Relaxed structures: MgNi4Sb

In MgNi4Sb, one Mg atom in 4 was replaced by Zn, Ag or In. All runs used one cell of 24 atoms, in which the atoms and the lattice relaxed.

MgNi4Sb (F-43m), relaxed in PBEsol (VASP):
{"group": "F-43m", "cell": {"a": 6.794}, "sites": [["Mg", "4a", 0, 0, 0], ["Ni", "16e", 0.1252, 0.1252, 0.6252], ["Sb", "4c", 0.25, 0.25, 0.25]]}

MgNi4Sb (F-43m), relaxed in MS-B86bl (VASP):
{"group": "F-43m", "cell": {"a": 6.816}, "sites": [["Mg", "4a", 0, 0, 0], ["Ni", "16e", 0.1252, 0.1252, 0.6252], ["Sb", "4c", 0.25, 0.25, 0.25]]}

Zn substituting for Mg in MgNi4Sb (F-43m), 1 in 4, relaxed in r2SCAN (VASP):
{"group": "P-43m", "cell": {"a": 6.791}, "sites": [["Mg", "3c", 0, 0.5, 0.5], ["Ni", "4e", 0.375, 0.375, 0.625], ["Ni", "12i", 0.1246, 0.1246, 0.6267], ["Sb", "4e", 0.2481, 0.2481, 0.2481], ["Zn", "1a", 0, 0, 0]]}

Zn substituting for Mg in MgNi4Sb (F-43m), 1 in 4, relaxed in PBEsol (VASP):
{"group": "P-43m", "cell": {"a": 6.778}, "sites": [["Mg", "3c", 0, 0.5, 0.5], ["Ni", "4e", 0.375, 0.375, 0.625], ["Ni", "12i", 0.1246, 0.1246, 0.6268], ["Sb", "4e", 0.2476, 0.2476, 0.2476], ["Zn", "1a", 0, 0, 0]]}

Zn substituting for Mg in MgNi4Sb (F-43m), 1 in 4, relaxed in MS-B86bl (VASP):
{"group": "P-43m", "cell": {"a": 6.795}, "sites": [["Mg", "3c", 0, 0.5, 0.5], ["Ni", "4e", 0.3748, 0.3748, 0.6252], ["Ni", "12i", 0.1241, 0.1241, 0.6274], ["Sb", "4e", 0.2476, 0.2476, 0.2476], ["Zn", "1a", 0, 0, 0]]}

Ag substituting for Mg in MgNi4Sb (F-43m), 1 in 4, relaxed in r2SCAN (VASP):
{"group": "P-43m", "cell": {"a": 6.814}, "sites": [["Ag", "1a", 0, 0, 0], ["Mg", "3c", 0, 0.5, 0.5], ["Ni", "4e", 0.376, 0.376, 0.624], ["Ni", "12i", 0.1275, 0.1275, 0.6219], ["Sb", "4e", 0.245, 0.245, 0.245]]}

Ag substituting for Mg in MgNi4Sb (F-43m), 1 in 4, relaxed in PBEsol (VASP):
{"group": "P-43m", "cell": {"a": 6.797}, "sites": [["Ag", "1a", 0, 0, 0], ["Mg", "3c", 0, 0.5, 0.5], ["Ni", "4e", 0.3759, 0.3759, 0.6241], ["Ni", "12i", 0.1271, 0.1271, 0.6227], ["Sb", "4e", 0.244, 0.244, 0.244]]}

Ag substituting for Mg in MgNi4Sb (F-43m), 1 in 4, relaxed in MS-B86bl (VASP):
{"group": "P-43m", "cell": {"a": 6.816}, "sites": [["Ag", "1a", 0, 0, 0], ["Mg", "3c", 0, 0.5, 0.5], ["Ni", "4e", 0.3762, 0.3762, 0.6238], ["Ni", "12i", 0.1277, 0.1277, 0.6219], ["Sb", "4e", 0.2431, 0.2431, 0.2431]]}

In substituting for Mg in MgNi4Sb (F-43m), 1 in 4, relaxed in r2SCAN (VASP):
{"group": "P-43m", "cell": {"a": 6.837}, "sites": [["In", "1a", 0, 0, 0], ["Mg", "3c", 0, 0.5, 0.5], ["Ni", "4e", 0.3743, 0.3743, 0.6257], ["Ni", "12i", 0.1251, 0.1251, 0.625], ["Sb", "4e", 0.2605, 0.2605, 0.2605]]}

In substituting for Mg in MgNi4Sb (F-43m), 1 in 4, relaxed in PBEsol (VASP):
{"group": "P-43m", "cell": {"a": 6.821}, "sites": [["In", "1a", 0, 0, 0], ["Mg", "3c", 0, 0.5, 0.5], ["Ni", "4e", 0.3743, 0.3743, 0.6257], ["Ni", "12i", 0.1251, 0.1251, 0.6251], ["Sb", "4e", 0.2598, 0.2598, 0.2598]]}

In substituting for Mg in MgNi4Sb (F-43m), 1 in 4, relaxed in MS-B86bl (VASP):
{"group": "P-43m", "cell": {"a": 6.842}, "sites": [["In", "1a", 0, 0, 0], ["Mg", "3c", 0, 0.5, 0.5], ["Ni", "4e", 0.3745, 0.3745, 0.6255], ["Ni", "12i", 0.1252, 0.1252, 0.6249], ["Sb", "4e", 0.2591, 0.2591, 0.2591]]}
